Relaxed structures: WMo2Co2

Films of WMo2Co2 were cut with (100) or (110) faces. Each has the bulk's composition, and bare surfaces. The in-plane lattice was held at the bulk's, and all atoms relaxed.

The (100) surface of WMo2Co2 (I4mm), 10.8 Å film, spin-polarized, relaxed in r2SCAN:
35
Lattice="3.119 0 0 0 14.0856 0 0 0 22.2878" pbc="T T F"
W 1.559 7.148 6.516
Mo 1.559 9.718 6.455
Mo 1.559 1.398 6.575
Co 1.559 4.401 6.684
Co 1.559 12.521 6.687
Mo 0 2.913 7.928
Co 0 5.615 7.975
Co 0 11.278 7.954
W 0 13.963 7.96
Mo 0 8.468 8.075
Mo 1.559 1.424 9.601
Co 1.559 4.317 9.551
W 1.559 6.852 9.609
Mo 1.559 10.059 9.6
Co 1.559 12.597 9.562
Mo 0 2.985 11.144
Co 0 5.53 11.144
Mo 0 8.469 11.144
Co 0 11.378 11.144
W 0 13.919 11.144
Mo 1.559 1.424 12.687
Co 1.559 4.317 12.736
W 1.559 6.852 12.679
Mo 1.559 10.059 12.687
Co 1.559 12.597 12.726
Mo 0 8.468 14.213
Co 0 5.615 14.312
Co 0 11.278 14.333
W 0 13.963 14.328
Mo 0 2.913 14.36
Co 1.559 4.401 15.603
Co 1.559 12.521 15.601
Mo 1.559 1.398 15.712
W 1.559 7.148 15.771
Mo 1.559 9.718 15.832

The (100) surface of WMo2Co2 (I4mm), 10.8 Å film, spin-polarized, relaxed in PBEsol:
35
Lattice="3.0954 0 0 0 13.9455 0 0 0 22.2878" pbc="T T F"
Mo 1.548 1.413 6.626
W 1.548 6.807 6.643
Mo 1.548 9.903 6.6
Co 1.548 4.313 6.72
Co 1.548 12.436 6.751
Mo 0 2.928 7.982
Co 0 5.574 8.007
Mo 0 8.379 8.02
Co 0 11.149 7.993
W 0 13.797 8.014
Mo 1.548 1.407 9.614
Co 1.548 4.249 9.573
W 1.548 6.744 9.633
Mo 1.548 9.985 9.623
Co 1.548 12.486 9.564
Mo 0 2.98 11.144
Co 0 5.522 11.144
Mo 0 8.379 11.144
Co 0 11.21 11.144
W 0 13.737 11.144
Mo 1.548 1.407 12.673
Co 1.548 4.249 12.715
W 1.548 6.744 12.655
Mo 1.548 9.985 12.665
Co 1.548 12.486 12.724
Mo 0 2.928 14.306
Co 0 5.574 14.281
Mo 0 8.379 14.268
Co 0 11.149 14.294
W 0 13.797 14.274
Co 1.548 12.436 15.537
Co 1.548 4.313 15.568
W 1.548 6.807 15.644
Mo 1.548 1.413 15.662
Mo 1.548 9.903 15.687

The (110) surface of WMo2Co2 (I4mm), 10.9 Å film, spin-polarized, relaxed in r2SCAN:
25
Lattice="4.4109 0 0 -2.2054 7.0428 0 0 0 21.7566" pbc="T T F"
W 2.205 0.14 6.547
Co 2.205 2.76 6.489
Mo 0 4.171 6.461
Mo 2.205 5.639 6.481
Co 0 1.486 6.633
Mo 2.205 4.05 8.624
W 0 0.141 8.668
Co 2.205 1.446 8.696
Co 0 2.766 8.694
Mo 0 5.605 8.65
W 2.205 0.155 10.878
Co 0 1.485 10.878
Co 2.205 2.721 10.878
Mo 0 4.054 10.878
Mo 2.205 5.605 10.878
W 0 0.141 13.088
Co 2.205 1.446 13.06
Co 0 2.766 13.063
Mo 2.205 4.05 13.133
Mo 0 5.605 13.106
Co 0 1.486 15.123
W 2.205 0.14 15.21
Co 2.205 2.76 15.267
Mo 0 4.171 15.296
Mo 2.205 5.639 15.275

The (110) surface of WMo2Co2 (I4mm), 10.9 Å film, spin-polarized, relaxed in PBEsol (doubtful):
25
Lattice="4.3775 0 0 -2.1888 6.9728 0 0 0 21.7566" pbc="T T F"
Mo 0 4.014 6.53
Mo 2.189 5.568 6.534
W 2.189 0.214 6.588
Co 0 1.403 6.596
Co 2.189 2.755 6.651
Mo 0 5.561 8.65
W 0 0.214 8.678
Co 2.189 1.401 8.734
Co 0 2.781 8.664
Mo 2.189 3.978 8.681
W 2.189 0.197 10.878
Co 0 1.451 10.878
Co 2.189 2.749 10.878
Mo 0 3.98 10.878
Mo 2.189 5.572 10.878
Co 2.189 1.401 13.022
W 0 0.214 13.078
Co 0 2.781 13.093
Mo 2.189 3.978 13.075
Mo 0 5.561 13.107
Co 2.189 2.755 15.105
W 2.189 0.214 15.169
Co 0 1.403 15.16
Mo 0 4.014 15.227
Mo 2.189 5.568 15.222
